Orthorhombic ErHfC4 from first principles

The starting structure is that of ErB2 (P6/mmm), with B replaced by C and half of the Er replaced by Hf in one ordered arrangement.

How was it computed?
Structure relaxed by PBEsol in the program VASP. Relaxed separately: the machine-learned potential PET-OMat-S.

Computing times, on virtual CPUs of a shared server
Method | k-points | One run
PBEsol (VASP) | 15×11×7 | 4.5 min on 8 CPUs
PET-OMat-S | n/a | under 1 s on 1 CPU
One run is the wall time to compute the 6-atom cell from scratch, at fixed geometry with those k-points, plus any analysis of its bands, orbitals and charges, which differs between methods.

The density of states is a broadened average over interpolated bands, and can be 20% or more from the value at the Fermi level itself. The formation energy's elemental references include diamond-cubic C. PBEsol: Without U the 4f levels lie too near the Fermi level. The spins were started parallel, and another order may lie lower.

Where are the atoms?
{"space_group": "Pmmm (No. 47)", "abc_angstrom": [2.706, 3.628, 6.135], "angles": [90, 90, 90], "sites": [["C", "2r", 0, 0.5, 0.3737], ["C", "2t", 0.5, 0.5, 0.2482], ["Er", "1a", 0, 0, 0], ["Hf", "1d", 0.5, 0, 0.5]]}

What is known of its stability?
At 0 K, PET-OMat-S finds it unstable, with imaginary vibration at the zone centre (down to 132i cm⁻¹). In PBEsol it is unstable against its elements.

What does the calculation predict?
Property | Method and value
Formation energy (eV/atom) | PBEsol gives 0.137, PET-OMat-S gives 0.278
Spin moment per atom (μB) | PBEsol gives 0.40
Volume per atom (Å³) | PBEsol gives 10.04, PET-OMat-S gives 10.32
Bulk modulus (GPa) | PET-OMat-S gives 166
Density of states at E_F (states/eV per atom) | PBEsol gives 0.87

It has no band gap in PBEsol, and the states at the Fermi level are mainly Er f.